Hexagonal TaZnNi from first principles

This crystal was derived from TaIrNi (P63/mmc) by replacing Ir by Zn.

Structure relaxed by r2SCAN in our DFT code. Relaxed separately: the hybrid HSE06 (our DFT code).

Computing times, on virtual CPUs of a shared AMD EPYC server
Method | k-points | One run
r2SCAN (our DFT code) | 10×10×7 | 39 s on 1 CPU
SCAN+rVV10 (VASP) | 10×10×7 | not given
LAK (VASP) | 10×10×7 | not given
HSE06 (our DFT code) | 8×8×6 | 46 s on 4 CPUs
HISS (our DFT code) | 8×8×6 | 49 s on 4 CPUs
PBEsol+DMFT (w2dynamics) | 14×14×10 | not given
One run is the wall time to compute the 6-atom cell from scratch, at fixed geometry with those k-points, plus any analysis of its bands, orbitals and charges, which differs between methods. DMFT's k-points and times are for primitive cells, which can have fewer atoms, and one run covers its bands and all the iterations of its loop.

The properties listed below are for a state with no moment on Ni. The plasma energy is the unscreened one, from the bands' slopes on the Fermi surface, which was sampled on a fine grid of its own, and not on the k-mesh. It is not the plasmon's energy, which is shifted by transitions between bands. Among metals that have been measured, Drude fits to optical data mostly come within 10% of such values for simple and noble metals. They are up to about 40% lower for transition metals and their compounds, and lower still for strongly correlated ones. The mean over directions is a root mean square, and can be far from the value in any one direction: here the values in the basal plane and along c differ by a factor of up to 1.8. Spin-orbit coupling can matter with Ta: in tests on metals with 5d elements, it lowered the plasma energy by 5% typically and 17% at most. The resistivity is only the part that phonons cause in a perfect, ordered crystal, by the Boltzmann equation with harmonic phonons and no thermal expansion. In tests, half of 74 compounds measured 1.1 to 2 times r2SCAN's value, or 1.2 to 2.1 times PBEsol's, in part from their defects. A quarter measured more, carbides often several times as much, and a few about a third less than was computed. Spin-orbit coupling is left out, and can matter with Ta: in tests with Ta, W, Re, Ir and Pt, leaving it out put the resistivity 4 to 36% low. The mean over directions is the inverse of the mean conductivity, and is near a polycrystal's value. HSE06 tends to make a metal's bands too wide and its moments too large, so a GGA is often nearer to measurement.

data_TaZnNi
_symmetry_space_group_name_H-M 'P63/mmc'
_symmetry_Int_Tables_number 194
_cell_length_a 4.302
_cell_length_b 4.302
_cell_length_c 5.187
_cell_angle_alpha 90
_cell_angle_beta 90
_cell_angle_gamma 120
loop_
_atom_site_label
_atom_site_fract_x
_atom_site_fract_y
_atom_site_fract_z
Ni1 0.6667 0.3333 0.25
Ta1 0.3333 0.6667 0.25
Zn1 0 0 0

Method | Formation energy (eV/atom) | Volume per atom (Å³) | Resistivity from phonons at 300 K (mean over directions), in μΩ cm | Drude plasma energy (mean over directions), in eV
r2SCAN | −0.168 | 13.86 | 32.8 | 4.31
HSE06 | −0.136 | 13.96 | n/a | n/a

It has no band gap in r2SCAN, and the states at the Fermi level are mainly Ta d and Ni d. It has none in HSE06 or HISS either. Dynamical mean-field theory (PBEsol+DMFT in w2dynamics; U = 8.5 eV and J = 0.93 eV on Ni d) describes the paramagnet at 600 K. Such results depend on U and J. The paramagnet is a Fermi liquid. It has a mass enhancement of 1.1 and no large unscreened d moment.

At 0 K, r2SCAN finds no imaginary vibration in a supercell of 192 atoms.